Relaxed structures: CsCuS

One point defect at a time was put into CsCuS: Cu vacancy; S-on-Cu antisite; Cs vacancy. The perfect cell has 36 atoms. Its lattice was held, and the atoms relaxed.

CsCuS (Cmcm), relaxed in PBEsol:
{"group": "Cmcm", "cell": {"a": 5.263, "b": 14.697, "c": 5.036}, "sites": [["Cs", "4c", 0, 0.353, 0.25], ["Cu", "4a", 0, 0, 0], ["S", "4c", 0, 0.1174, 0.25]]}

CsCuS (Cmcm), relaxed in r2SCAN+D4:
{"group": "Cmcm", "cell": {"a": 5.282, "b": 14.896, "c": 5.057}, "sites": [["Cs", "4c", 0, 0.3517, 0.25], ["Cu", "4a", 0, 0, 0], ["S", "4c", 0, 0.1163, 0.25]]}

A neutral Cu vacancy in CsCuS (Cmcm), 36-atom cell, spin-polarized, relaxed in r2SCAN:
{"group": "C2/m", "cell": {"a": 14.924, "b": 16.042, "c": 10.16, "beta": 90.0}, "sites": [["Cs", "4i", 0.146, 0.5, 0.8712], ["Cs", "4i", 0.1497, 0.5, 0.3758], ["Cs", "8j", 0.1389, 0.1555, 0.8922], ["Cs", "8j", 0.1511, 0.166, 0.3765], ["Cu", "2c", 0, 0, 0.5], ["Cu", "4g", 0, 0.3341, 0], ["Cu", "4h", 0, 0.3317, 0.5], ["Cu", "4i", 0.0092, 0, 0.2558], ["Cu", "8j", 0.0014, 0.3318, 0.2494], ["S", "4i", 0.113, 0, 0.6312], ["S", "4i", 0.1259, 0, 0.1413], ["S", "8j", 0.1145, 0.3313, 0.6267], ["S", "8j", 0.1167, 0.3338, 0.1238]]}

A neutral Cu vacancy in CsCuS (Cmcm), 36-atom cell, spin-polarized, relaxed in PBEsol:
{"group": "C2/m", "cell": {"a": 14.697, "b": 15.789, "c": 10.073, "beta": 90.0}, "sites": [["Cs", "4i", 0.1456, 0.5, 0.8709], ["Cs", "4i", 0.1495, 0.5, 0.3751], ["Cs", "8j", 0.139, 0.1551, 0.8924], ["Cs", "8j", 0.1502, 0.1653, 0.3761], ["Cu", "2c", 0, 0, 0.5], ["Cu", "4g", 0, 0.3338, 0], ["Cu", "4h", 0, 0.332, 0.5], ["Cu", "4i", 0.0092, 0, 0.2539], ["Cu", "8j", 0.0012, 0.3316, 0.2496], ["S", "4i", 0.1141, 0, 0.6321], ["S", "4i", 0.1276, 0, 0.1394], ["S", "8j", 0.1162, 0.3315, 0.6263], ["S", "8j", 0.118, 0.3335, 0.124]]}

A neutral Cu vacancy in CsCuS (Cmcm), 36-atom cell, spin-polarized, relaxed in r2SCAN+D4:
{"group": "C2/m", "cell": {"a": 14.896, "b": 15.847, "c": 10.115, "beta": 90.0}, "sites": [["Cs", "4i", 0.1473, 0.5, 0.8713], ["Cs", "4i", 0.1505, 0.5, 0.3762], ["Cs", "8j", 0.1395, 0.156, 0.8915], ["Cs", "8j", 0.1518, 0.1661, 0.3762], ["Cu", "2c", 0, 0, 0.5], ["Cu", "4g", 0, 0.3347, 0], ["Cu", "4h", 0, 0.3316, 0.5], ["Cu", "4i", 0.0083, 0, 0.2552], ["Cu", "8j", 0.0016, 0.332, 0.2493], ["S", "4i", 0.1137, 0, 0.6305], ["S", "4i", 0.125, 0, 0.1402], ["S", "8j", 0.1148, 0.3311, 0.6269], ["S", "8j", 0.1172, 0.3343, 0.1237]]}

A neutral S-on-Cu antisite in CsCuS (Cmcm), 36-atom cell, spin-polarized, relaxed in r2SCAN:
{"group": "C2/m", "cell": {"a": 14.924, "b": 16.042, "c": 10.16, "beta": 90.0}, "sites": [["Cs", "4i", 0.1377, 0.5, 0.8721], ["Cs", "4i", 0.149, 0.5, 0.3759], ["Cs", "8j", 0.1454, 0.161, 0.8914], ["Cs", "8j", 0.1503, 0.1683, 0.3788], ["Cu", "2c", 0, 0, 0.5], ["Cu", "4g", 0, 0.3322, 0], ["Cu", "4h", 0, 0.3326, 0.5], ["Cu", "4i", 0.0064, 0, 0.2429], ["Cu", "8j", 0.0002, 0.3311, 0.2502], ["S", "2a", 0, 0, 0], ["S", "4i", 0.1107, 0, 0.6336], ["S", "4i", 0.1356, 0, 0.1464], ["S", "8j", 0.1155, 0.3318, 0.6253], ["S", "8j", 0.1158, 0.3334, 0.1254]]}

A neutral S-on-Cu antisite in CsCuS (Cmcm), 36-atom cell, spin-polarized, relaxed in PBEsol:
{"group": "C2/m", "cell": {"a": 14.697, "b": 15.789, "c": 10.073, "beta": 90.0}, "sites": [["Cs", "4i", 0.1378, 0.5, 0.8716], ["Cs", "4i", 0.1479, 0.5, 0.3754], ["Cs", "8j", 0.1449, 0.1613, 0.8917], ["Cs", "8j", 0.1497, 0.1683, 0.3779], ["Cu", "2c", 0, 0, 0.5], ["Cu", "4g", 0, 0.3325, 0], ["Cu", "4h", 0, 0.3325, 0.5], ["Cu", "4i", 0.0058, 0, 0.2427], ["Cu", "8j", 0.0001, 0.3311, 0.2501], ["S", "2a", 0, 0, 0], ["S", "4i", 0.1124, 0, 0.6334], ["S", "4i", 0.136, 0, 0.1445], ["S", "8j", 0.1172, 0.3318, 0.6252], ["S", "8j", 0.1174, 0.3334, 0.1254]]}

A neutral S-on-Cu antisite in CsCuS (Cmcm), 36-atom cell, spin-polarized, relaxed in r2SCAN+D4:
{"group": "C2/m", "cell": {"a": 14.896, "b": 15.847, "c": 10.115, "beta": 90.0}, "sites": [["Cs", "4i", 0.1383, 0.5, 0.8724], ["Cs", "4i", 0.1499, 0.5, 0.3761], ["Cs", "8j", 0.1463, 0.1613, 0.8908], ["Cs", "8j", 0.151, 0.1683, 0.379], ["Cu", "2c", 0, 0, 0.5], ["Cu", "4g", 0, 0.3321, 0], ["Cu", "4h", 0, 0.3325, 0.5], ["Cu", "4i", 0.0062, 0, 0.2428], ["Cu", "8j", 0.0003, 0.331, 0.2502], ["S", "2a", 0, 0, 0], ["S", "4i", 0.1111, 0, 0.6335], ["S", "4i", 0.1358, 0, 0.1462], ["S", "8j", 0.1159, 0.3317, 0.6255], ["S", "8j", 0.1163, 0.3335, 0.1254]]}

A neutral Cs vacancy in CsCuS (Cmcm), 36-atom cell, spin-polarized, relaxed in r2SCAN:
{"group": "Amm2", "cell": {"a": 10.16, "b": 16.042, "c": 14.924}, "sites": [["Cs", "2b", 0.5, 0, 0.6892], ["Cs", "4c", 0.2468, 0, 0.975], ["Cs", "4d", 0, 0.1674, 0.1838], ["Cs", "4e", 0.5, 0.1643, 0.1853], ["Cs", "8f", 0.2416, 0.161, 0.4869], ["Cu", "4c", 0.1256, 0, 0.326], ["Cu", "4c", 0.3748, 0, 0.3305], ["Cu", "8f", 0.1255, 0.1681, 0.8319], ["Cu", "8f", 0.3761, 0.1729, 0.838], ["S", "2a", 0, 0, 0.4406], ["S", "2b", 0.5, 0, 0.4464], ["S", "4c", 0.2536, 0, 0.2123], ["S", "4d", 0, 0.1676, 0.9475], ["S", "4e", 0.5, 0.1691, 0.954], ["S", "8f", 0.2569, 0.1746, 0.7204]]}

A neutral Cs vacancy in CsCuS (Cmcm), 36-atom cell, spin-polarized, relaxed in PBEsol:
{"group": "Amm2", "cell": {"a": 10.073, "b": 15.789, "c": 14.697}, "sites": [["Cs", "2b", 0.5, 0, 0.6901], ["Cs", "4c", 0.2466, 0, 0.9747], ["Cs", "4d", 0, 0.1674, 0.1841], ["Cs", "4e", 0.5, 0.1642, 0.1856], ["Cs", "8f", 0.2417, 0.1615, 0.4862], ["Cu", "4c", 0.1254, 0, 0.3266], ["Cu", "4c", 0.3749, 0, 0.3312], ["Cu", "8f", 0.1255, 0.1683, 0.8316], ["Cu", "8f", 0.376, 0.1728, 0.8378], ["S", "2a", 0, 0, 0.443], ["S", "2b", 0.5, 0, 0.4487], ["S", "4c", 0.2538, 0, 0.2115], ["S", "4d", 0, 0.1673, 0.9487], ["S", "4e", 0.5, 0.1683, 0.9553], ["S", "8f", 0.257, 0.1755, 0.7185]]}

A neutral Cs vacancy in CsCuS (Cmcm), 36-atom cell, spin-polarized, relaxed in r2SCAN+D4:
{"group": "Amm2", "cell": {"a": 10.115, "b": 15.847, "c": 14.896}, "sites": [["Cs", "2b", 0.5, 0, 0.6879], ["Cs", "4c", 0.2478, 0, 0.9761], ["Cs", "4d", 0, 0.1678, 0.1831], ["Cs", "4e", 0.5, 0.1645, 0.1846], ["Cs", "8f", 0.2415, 0.1612, 0.4875], ["Cu", "4c", 0.1255, 0, 0.3264], ["Cu", "4c", 0.3748, 0, 0.3305], ["Cu", "8f", 0.1254, 0.1671, 0.8317], ["Cu", "8f", 0.376, 0.1728, 0.8378], ["S", "2a", 0, 0, 0.4415], ["S", "2b", 0.5, 0, 0.4467], ["S", "4c", 0.2532, 0, 0.2121], ["S", "4d", 0, 0.1671, 0.9478], ["S", "4e", 0.5, 0.1699, 0.9542], ["S", "8f", 0.2567, 0.1736, 0.7198]]}
